Computed properties of PbGeCO (P3m1)

This crystal was built from PbSnCS (P3m1; itself made from GaN by substitution) by replacing S by O, then replacing Sn by Ge.

Method
We optimised the atoms and lattice with plane-wave rev-vdW-DF2 in VASP, keeping the symmetry.

Computing times, on virtual CPUs of a shared server
Method | k-points | One run
rev-vdW-DF2 (VASP) | 12×12×6 | 93 s on 1 CPU
One run is the wall time to compute the 4-atom cell from scratch, at fixed geometry with those k-points, plus any analysis of its bands, orbitals and charges, which differs between methods.

A machine-learned potential finds that this structure, once disturbed, distorts and gains at least 40 meV per atom. The formation energy's elemental references include diamond-cubic C.

Structure
Trigonal, P3m1 (No. 156), with a = 3.330 Å, c = 6.768 Å
C 1b (1/3, 2/3, 0.948)
O 1a (0, 0, 0.295)
Ge 1a (0, 0, 0.005)
Pb 1b (1/3, 2/3, 0.501)

Ge has 3 C at 1.96 and 1 O at 1.96 Å; Pb has 3 O at 2.37 Å.

Properties
Property | rev-vdW-DF2
Formation energy (eV/atom) | −0.095
Volume per atom (Å³) | 16.25

It has no band gap in rev-vdW-DF2.